Relaxed structures: Ti4SiC2S

In Ti4SiC2S, a fraction x of the Si atoms was replaced by Ge. Every composition used one cell of 16 atoms with 2 of these sites, and the atoms and the lattice relaxed.

Ti4SiC2S (Amm2), relaxed in r2SCAN (VASP):
{"group": "Amm2", "cell": {"a": 12.009, "b": 3.126, "c": 5.423}, "sites": [["C", "4c", 0.262, 0, 0.6666], ["S", "2b", 0.5, 0, 0.3331], ["Si", "2a", 0, 0, 0.0005], ["Ti", "4c", 0.1668, 0, 0.3332], ["Ti", "4c", 0.3581, 0, 0.0001]]}

Ti4SiC2S (Amm2), relaxed in PBEsol (VASP):
{"group": "Amm2", "cell": {"a": 11.949, "b": 3.09, "c": 5.36}, "sites": [["C", "4c", 0.2621, 0, 0.6666], ["S", "2b", 0.5, 0, 0.3331], ["Si", "2a", 0, 0, 0.0004], ["Ti", "4c", 0.1675, 0, 0.3332], ["Ti", "4c", 0.359, 0, 0]]}

Ti8SiGeC4S2 (Imm2), relaxed in PBEsol (VASP):
{"group": "Imm2", "cell": {"a": 3.098, "b": 23.975, "c": 5.373}, "sites": [["C", "4d", 0, 0.1317, 0.3336], ["C", "4d", 0, 0.3687, 0.3332], ["Ge", "2a", 0, 0, 0.0025], ["S", "4d", 0, 0.25, 0.6669], ["Si", "2b", 0, 0.5, 0.9967], ["Ti", "4d", 0, 0.0844, 0.6654], ["Ti", "4d", 0, 0.1798, 0.9995], ["Ti", "4d", 0, 0.3202, 0.0004], ["Ti", "4d", 0, 0.4149, 0.6681]]}

Ti4GeC2S (Amm2), relaxed in r2SCAN (VASP):
{"group": "Amm2", "cell": {"a": 12.081, "b": 3.142, "c": 5.45}, "sites": [["C", "4c", 0.2637, 0, 0.6666], ["Ge", "2a", 0, 0, 0.0005], ["S", "2b", 0.5, 0, 0.3331], ["Ti", "4c", 0.1709, 0, 0.3332], ["Ti", "4c", 0.3593, 0, 0.0001]]}

Ti4GeC2S (Amm2), relaxed in PBEsol (VASP):
{"group": "Amm2", "cell": {"a": 12.025, "b": 3.106, "c": 5.385}, "sites": [["C", "4c", 0.2639, 0, 0.6666], ["Ge", "2a", 0, 0, 0.0003], ["S", "2b", 0.5, 0, 0.3332], ["Ti", "4c", 0.1714, 0, 0.3332], ["Ti", "4c", 0.3603, 0, 0.0001]]}
